Relaxed structures: VCl2I

In VCl2I, one V atom in 8 was replaced by Hf or Pb. All runs used one cell of 32 atoms, in which the atoms and the lattice relaxed.

VCl2I (Amm2), spin-polarized, relaxed in r2SCAN+D3(BJ):
{"group": "Amm2", "cell": {"a": 6.081, "b": 11.939, "c": 6.391}, "sites": [["Cl", "2a", 0, 0, 0.7158], ["Cl", "2b", 0.5, 0, 0.2908], ["Cl", "4e", 0.5, 0.1338, 0.8459], ["I", "4d", 0, 0.1598, 0.1807], ["V", "4c", 0.2567, 0, 0.9994]]}

VCl2I (Amm2), spin-polarized, relaxed in rVV10:
{"group": "Amm2", "cell": {"a": 6.116, "b": 11.78, "c": 6.284}, "sites": [["Cl", "2a", 0, 0, 0.7133], ["Cl", "2b", 0.5, 0, 0.2994], ["Cl", "4e", 0.5, 0.1388, 0.839], ["I", "4d", 0, 0.1627, 0.1844], ["V", "4c", 0.2621, 0, 0.9995]]}

Hf substituting for V in VCl2I (Amm2), 1 in 8, spin-polarized, relaxed in r2SCAN+D3(BJ):
32
Lattice="-6.1591 0 6.4666 -6.1118 0 -6.4207 0 -12.0398 0" pbc="T T T"
Cl -6.131 0 -4.552
I -6.154 -7.919 -4.374
I -6.154 -4.121 -4.374
V -7.714 -6.02 -3.21
V -4.55 -6.02 -3.212
Cl -9.181 -7.617 -2.204
Cl -3.054 -7.618 -2.237
Cl -9.181 -4.423 -2.204
Cl -3.054 -4.422 -2.237
Cl -9.23 0 -1.85
Cl -3.054 0 -1.851
Cl -6.118 -6.02 -1.406
I -6.068 -10.063 -1.144
I -6.068 -1.977 -1.144
V -10.835 0 0.05
V -4.484 0 0.027
V -1.503 0 0.006
Hf -7.695 0 0.052
Cl -3.035 -10.45 0.998
Cl -3.035 -1.59 0.998
Cl -9.224 -10.404 1.06
Cl -9.224 -1.636 1.06
Cl -9.243 -6.02 1.387
Cl -3.118 -6.02 1.372
Cl -6.083 0 1.906
I -6.167 -7.916 2.087
I -6.167 -4.124 2.087
V -7.741 -6.02 3.243
V -4.569 -6.02 3.255
Cl -6.147 -6.02 5.049
I -6.174 -10.09 5.294
I -6.174 -1.95 5.294

Hf substituting for V in VCl2I (Amm2), 1 in 8, spin-polarized, relaxed in rVV10:
32
Lattice="-6.2087 0 6.3788 -6.1286 0 -6.3026 0 -11.8859 0" pbc="T T T"
Cl -6.143 0 -4.462
I -6.166 -7.847 -4.322
I -6.166 -4.039 -4.322
V -4.532 -5.943 -3.155
V -7.775 -5.943 -3.128
Cl -9.224 -7.577 -2.096
Cl -3.069 -7.577 -2.146
Cl -9.224 -4.309 -2.096
Cl -3.069 -4.308 -2.146
Cl -9.301 0 -1.865
Cl -3.075 0 -1.863
Cl -6.139 -5.943 -1.35
I -6.106 -9.896 -1.159
I -6.106 -1.99 -1.159
V -4.505 0 0.04
V -1.58 0 0.015
V -10.857 0 0.062
Hf -7.732 0 0.059
Cl -3.052 -10.251 1.03
Cl -3.052 -1.635 1.03
Cl -9.282 -10.222 1.091
Cl -9.282 -1.664 1.091
Cl -9.279 -5.943 1.344
Cl -3.131 -5.943 1.314
Cl -6.109 0 1.941
I -6.195 -7.849 2.051
I -6.195 -4.037 2.051
V -7.816 -5.943 3.231
V -4.568 -5.943 3.217
Cl -6.185 -5.943 5.011
I -6.235 -9.935 5.213
I -6.235 -1.951 5.213

Pb substituting for V in VCl2I (Amm2), 1 in 8, spin-polarized, relaxed in r2SCAN+D3(BJ):
32
Lattice="-6.5595 0 6.7417 -6.0443 0 -6.2255 0 -11.7814 0" pbc="T T T"
Cl -6.111 0 -4.506
I -6.36 -7.77 -4.134
I -6.36 -4.011 -4.134
V -7.962 -5.891 -2.976
V -4.672 -5.891 -3.01
Cl -3.112 -7.49 -2.146
Cl -3.112 -4.292 -2.146
Cl -9.431 -7.483 -1.955
Cl -9.431 -4.299 -1.955
Cl -3.079 0 -1.883
Cl -6.263 -5.891 -1.229
Cl -9.406 0 -1.075
I -6.031 -9.895 -0.782
I -6.031 -1.887 -0.782
V -1.416 0 -0.207
V -4.375 0 0.139
V -11.036 0 0.547
Cl -2.791 -10.111 0.764
Cl -2.791 -1.67 0.764
Pb -7.754 0 1.19
Cl -3.501 -5.891 1.445
Cl -9.907 -10.053 1.708
Cl -9.907 -1.729 1.708
Cl -9.828 -5.891 1.796
I -6.654 -7.757 2.246
I -6.654 -4.025 2.246
Cl -5.077 0 2.28
V -4.919 -5.891 3.332
V -8.235 -5.891 3.521
Cl -6.52 -5.891 5.172
I -6.437 -9.879 5.4
I -6.437 -1.902 5.4

Pb substituting for V in VCl2I (Amm2), 1 in 8, spin-polarized, relaxed in rVV10:
32
Lattice="-6.4933 0 6.5 -6.1992 0 -6.2124 0 -11.6343 0" pbc="T T T"
Cl -6.28 0 -4.475
I -6.443 -7.705 -4.199
I -6.443 -3.93 -4.199
V -4.742 -5.817 -3.087
V -8.098 -5.817 -3.028
Cl -3.217 -7.434 -2.13
Cl -3.217 -4.2 -2.13
Cl -9.576 -7.444 -2.011
Cl -9.576 -4.19 -2.011
Cl -3.013 0 -1.979
Cl -6.391 -5.817 -1.293
Cl -9.468 0 -1.333
I -6.048 -9.727 -0.969
I -6.048 -1.907 -0.969
V -1.449 0 -0.184
V -4.396 0 0.002
V -11.092 0 0.315
Cl -2.841 -9.945 0.764
Cl -2.841 -1.689 0.764
Pb -7.782 0 1.008
Cl -3.43 -5.817 1.343
Cl -9.999 -9.878 1.495
Cl -9.802 -5.817 1.505
Cl -9.999 -1.756 1.495
I -6.62 -7.694 2.103
I -6.62 -3.94 2.103
Cl -5.193 0 2.189
V -4.878 -5.817 3.24
V -8.265 -5.817 3.327
Cl -6.526 -5.817 5.037
I -6.376 -9.713 5.209
I -6.376 -1.921 5.209
